Relaxed structures: Sr3Ga2P4

In Sr3Ga2P4, one Ga atom in 8 was replaced by Ge, In or Hg. All runs used one cell of 36 atoms, in which the atoms and the lattice relaxed.

Sr3Ga2P4 (C2/c), relaxed in r2SCAN:
{"group": "C2/c", "cell": {"a": 13.206, "b": 10.219, "c": 6.659, "beta": 90.43}, "sites": [["Ga", "8f", 0.2036, 0.1205, 0.4174], ["P", "8f", 0.1195, 0.3231, 0.5229], ["P", "8f", 0.1582, 0.0817, 0.0756], ["Sr", "4e", 0, 0.1002, 0.75], ["Sr", "8f", 0.1234, 0.3712, 0.0393]]}

Ge substituting for Ga in Sr3Ga2P4 (C2/c), 1 in 8, relaxed in r2SCAN:
36
Lattice="0.0055 -10.2729 -0.016 -6.5613 5.1296 -6.6374 6.6496 -5.1503 -6.6491" pbc="T T T"
Sr 0.084 -9.264 -11.634
Ga 2.772 -11.556 -10.541
P -2.028 -0.847 -10.472
Sr -1.553 -3.821 -10.227
P -1.502 -6.969 -10.134
P 1.644 -3.342 -9.824
Sr 1.691 -6.472 -9.71
P 2.177 -9.478 -9.458
Ga -2.626 1.225 -9.412
Sr 0.039 -1.063 -8.317
Ge 2.73 -9.047 -7.175
Ga -3.858 -3.902 -7.206
P 4.568 -4.307 -7.149
P -2.035 0.826 -7.145
Sr 5.057 -11.639 -6.93
Sr -1.56 -6.466 -6.902
P 5.075 -8.467 -6.8
P -1.532 -3.316 -6.801
P 1.564 -6.885 -6.479
P -4.982 -1.83 -6.5
Sr 1.667 -3.809 -6.363
Sr -4.92 1.322 -6.402
P 2.145 -11.155 -6.166
P -4.467 -5.971 -6.155
Ga 3.934 -6.367 -6.105
Ga -2.653 -1.244 -6.101
Sr 0.037 -9.255 -5.007
Ga 2.733 -11.517 -3.872
P -2.067 -0.849 -3.824
Sr -1.586 -3.821 -3.609
P -1.55 -6.973 -3.499
Sr 1.645 -6.464 -3.098
P 1.601 -3.315 -3.15
P 2.113 -9.44 -2.846
Ga -2.671 1.227 -2.773
Sr 0.004 -1.03 -1.657

Ge substituting for Ga in Sr3Ga2P4 (C2/c), 1 in 8, relaxed in PBEsol:
36
Lattice="0.0001 -10.1814 -0.0149 -6.5218 5.0811 -6.5789 6.5667 -5.1003 -6.5471" pbc="T T T"
Sr 0.039 -9.184 -11.492
Ga 2.707 -11.454 -10.401
P -2.038 -0.858 -10.334
Sr -1.569 -3.795 -10.095
P -1.508 -6.898 -10.026
P 1.577 -3.318 -9.688
Sr 1.636 -6.405 -9.608
P 2.111 -9.371 -9.354
Ga -2.634 1.221 -9.306
Sr 0.01 -1.046 -8.217
Ge 2.682 -8.951 -7.081
Ga -3.847 -3.862 -7.131
P 4.511 -4.248 -7.027
P -2.036 0.835 -7.045
Sr 4.986 -11.521 -6.82
Sr -1.57 -6.405 -6.82
P 5.032 -8.393 -6.704
P -1.518 -3.297 -6.73
P 1.514 -6.838 -6.402
P -4.981 -1.807 -6.427
Sr 1.626 -3.785 -6.294
Sr -4.901 1.302 -6.346
P 2.089 -11.064 -6.107
P -4.457 -5.935 -6.112
Ga 3.882 -6.317 -6.018
Ga -2.65 -1.241 -6.034
Sr 0.011 -9.179 -4.941
Ga 2.688 -11.415 -3.822
P -2.053 -0.861 -3.764
Sr -1.582 -3.796 -3.568
P -1.531 -6.902 -3.468
Sr 1.614 -6.398 -3.053
P 1.556 -3.292 -3.104
P 2.071 -9.336 -2.821
Ga -2.655 1.221 -2.745
Sr -0.001 -1.017 -1.635

In substituting for Ga in Sr3Ga2P4 (C2/c), 1 in 8, relaxed in r2SCAN:
36
Lattice="-0.0041 -10.2691 -0.0091 -6.5828 5.126 -6.6981 6.651 -5.1377 -6.6824" pbc="T T T"
Sr 0.035 -9.266 -11.759
Ga 2.744 -11.536 -10.649
P -2.036 -0.846 -10.525
Sr -1.571 -3.816 -10.28
P -1.534 -6.971 -10.199
P 1.631 -3.327 -9.898
Sr 1.659 -6.469 -9.811
P 2.126 -9.442 -9.674
Ga -2.64 1.219 -9.47
Sr 0.069 -1.034 -8.371
Ga -3.885 -3.9 -7.267
In 2.723 -9.011 -7.249
P 4.556 -4.3 -7.204
P -2.027 0.827 -7.196
Sr -1.599 -6.463 -6.972
Sr 5.018 -11.605 -6.918
P -1.554 -3.317 -6.858
P 5.18 -8.412 -6.772
P -4.998 -1.822 -6.561
P 1.566 -6.838 -6.468
Sr -4.926 1.318 -6.45
Sr 1.654 -3.822 -6.423
P -4.488 -5.986 -6.241
P 2.07 -11.194 -6.128
Ga 3.962 -6.345 -6.102
Ga -2.661 -1.244 -6.143
Sr -0.007 -9.244 -4.995
Ga 2.71 -11.529 -3.867
P -2.092 -0.853 -3.85
Sr -1.605 -3.822 -3.648
P -1.589 -6.964 -3.49
P 1.606 -3.335 -3.159
Sr 1.643 -6.461 -3.09
P 2.11 -9.435 -2.85
Ga -2.702 1.226 -2.792
Sr 0.006 -1.037 -1.683

In substituting for Ga in Sr3Ga2P4 (C2/c), 1 in 8, relaxed in PBEsol:
36
Lattice="-0.0016 -10.1824 -0.0105 -6.5424 5.0833 -6.637 6.5668 -5.0969 -6.5801" pbc="T T T"
Sr -0.007 -9.192 -11.619
Ga 2.687 -11.449 -10.515
P -2.042 -0.858 -10.382
Sr -1.585 -3.793 -10.152
P -1.531 -6.905 -10.088
P 1.563 -3.31 -9.764
Sr 1.61 -6.413 -9.69
P 2.073 -9.346 -9.578
Ga -2.645 1.214 -9.361
Sr 0.046 -1.019 -8.27
In 2.675 -8.932 -7.161
Ga -3.87 -3.86 -7.192
P 4.498 -4.248 -7.085
P -2.021 0.837 -7.096
Sr -1.602 -6.4 -6.885
Sr 4.951 -11.499 -6.81
P -1.539 -3.298 -6.788
P 5.128 -8.352 -6.681
P -4.99 -1.798 -6.487
P 1.513 -6.777 -6.375
Sr 1.614 -3.799 -6.353
Sr -4.902 1.299 -6.391
P -4.476 -5.951 -6.199
P 2.021 -11.117 -6.065
Ga -2.653 -1.239 -6.075
Ga 3.905 -6.301 -6.013
Sr -0.02 -9.169 -4.936
Ga 2.676 -11.435 -3.813
P -2.076 -0.864 -3.791
Sr -1.592 -3.798 -3.602
P -1.563 -6.897 -3.461
Sr 1.615 -6.4 -3.052
P 1.562 -3.315 -3.111
P 2.074 -9.338 -2.827
Ga -2.685 1.22 -2.766
Sr -0.001 -1.025 -1.664

Hg substituting for Ga in Sr3Ga2P4 (C2/c), 1 in 8, relaxed in r2SCAN:
36
Lattice="-0.0067 -10.2875 -0.0218 -6.6096 5.1252 -6.6742 6.6345 -5.1536 -6.6288" pbc="T T T"
Sr -0.026 -9.28 -11.723
Ga 2.718 -11.579 -10.591
P -2.078 -0.856 -10.478
Sr -1.599 -3.823 -10.248
P -1.564 -6.997 -10.145
P 1.602 -3.35 -9.836
P 2.088 -9.498 -9.67
Sr 1.651 -6.534 -9.683
Ga -2.68 1.209 -9.427
Sr 0.064 -1.024 -8.319
Hg 2.695 -9.085 -7.224
P 4.525 -4.312 -7.16
Ga -3.897 -3.909 -7.233
P -2.059 0.824 -7.157
Sr 4.939 -11.6 -6.884
Sr -1.605 -6.475 -6.909
P -1.579 -3.318 -6.819
P 5.188 -8.412 -6.733
P -5.026 -1.839 -6.543
P 1.53 -6.837 -6.423
Sr 1.62 -3.845 -6.386
Sr -4.966 1.317 -6.418
P -4.509 -5.994 -6.236
P 2.033 -11.266 -6.083
Ga 3.916 -6.39 -6.095
Ga -2.694 -1.251 -6.13
Sr 0.029 -9.265 -5.017
Ga 2.712 -11.555 -3.841
P -2.097 -0.85 -3.846
Sr -1.627 -3.825 -3.566
P -1.595 -6.99 -3.507
Sr 1.627 -6.481 -3.096
P 1.594 -3.337 -3.109
P 2.112 -9.458 -2.836
Ga -2.711 1.222 -2.802
Sr -0.003 -1.024 -1.674

Hg substituting for Ga in Sr3Ga2P4 (C2/c), 1 in 8, relaxed in PBEsol:
36
Lattice="-0.0032 -10.1959 -0.0192 -6.5669 5.0833 -6.6144 6.5501 -5.1085 -6.5259" pbc="T T T"
Sr -0.059 -9.201 -11.577
Ga 2.661 -11.478 -10.455
P -2.08 -0.865 -10.337
Sr -1.612 -3.795 -10.122
P -1.557 -6.925 -10.035
P 1.534 -3.326 -9.699
P 2.04 -9.387 -9.564
Sr 1.603 -6.468 -9.56
Ga -2.684 1.207 -9.319
Sr 0.044 -1.003 -8.218
Ga -3.88 -3.866 -7.155
Hg 2.651 -8.992 -7.136
P -2.054 0.837 -7.057
P 4.464 -4.26 -7.038
Sr 4.88 -11.491 -6.775
Sr -1.607 -6.406 -6.823
P -1.561 -3.292 -6.748
P 5.132 -8.352 -6.645
P -5.019 -1.813 -6.467
Sr -4.941 1.299 -6.358
P 1.478 -6.777 -6.329
Sr 1.582 -3.814 -6.306
P -4.491 -5.959 -6.194
Ga -2.687 -1.243 -6.061
P 1.995 -11.169 -6.021
Ga 3.859 -6.345 -6.003
Sr 0.016 -9.184 -4.952
Ga 2.676 -11.455 -3.786
P -2.08 -0.858 -3.789
P -1.568 -6.919 -3.475
Sr -1.613 -3.799 -3.514
Sr 1.598 -6.415 -3.055
P 1.549 -3.314 -3.06
P 2.076 -9.356 -2.808
Ga -2.696 1.217 -2.775
Sr -0.01 -1.011 -1.654
